Crystal record: Cd5HgS3Te2Se (Pm)

Cd5HgS3Te2Se was derived from Cd5HgS3Te3 (Pm; itself made from CdTe by substitution) by replacing 33.3% of the Te by Se in an ordered pattern.

How was it computed?
We optimised the atoms and lattice with plane-wave PBE in Quantum ESPRESSO, keeping the symmetry. We then ran the hybrid HSE06 (VASP) on the result.

Computing times, on virtual CPUs of a shared server
Method | k-points | One run
PBE (Quantum ESPRESSO) | 4×6×3 | 3.5 min on 8 CPUs
mBJ (VASP) | 4×6×3 | not given
HSE06 (VASP) | 2×4×2 | not given
One run is the wall time to compute the 12-atom cell from scratch, at fixed geometry with those k-points, plus any analysis of its bands, orbitals and charges, which differs between methods.

Spin-orbit coupling is left out of the properties listed below, though the crystal holds Hg and Te. The formation energy's elemental references include the S8 molecule.

What does the calculation predict?
Method | Band gap (eV) | Formation energy (eV/atom) | Volume per atom (Å³)
PBE | 0.06 | −0.473 | 30.02
HSE06 | 0.89 | n/a | n/a

The PBE gap is so narrow that the bands may be crossed or inverted. In GPAW, PBE gives a band gap of 0.14 eV. The machine-learned potential PET-OMAD-S+D3(BJ) disagrees on the volume per atom, giving 27.30 Å³. mBJ in the program VASP disagrees on the band gap, giving 1.17 eV.

What is known of its stability?
At 0 K, the machine-learned potential PET-OMAD-S+D3(BJ) finds no imaginary vibration in a supercell of 24 atoms.

Where are the atoms?
data_Cd5HgS3Te2Se
_symmetry_space_group_name_H-M 'Pm'
_symmetry_Int_Tables_number 6
_cell_length_a 7.607
_cell_length_b 4.405
_cell_length_c 10.753
_cell_angle_alpha 90
_cell_angle_beta 90.32
_cell_angle_gamma 90
loop_
_atom_site_label
_atom_site_fract_x
_atom_site_fract_y
_atom_site_fract_z
S1 0.49 0.5 0.2419
S2 0.1765 0.5 0.5872
S3 0.3285 0 0.9175
Cd1 0.0238 0 0.0172
Cd2 0.6515 0 0.3083
Cd3 0.8553 0.5 0.6542
Cd4 0.1794 0.5 0.3446
Cd5 0.3127 0 0.6773
Se1 0.0054 0 0.264
Te1 0.6558 0 0.5723
Te2 0.8378 0.5 0.9187
Hg1 0.4833 0.5 0.9968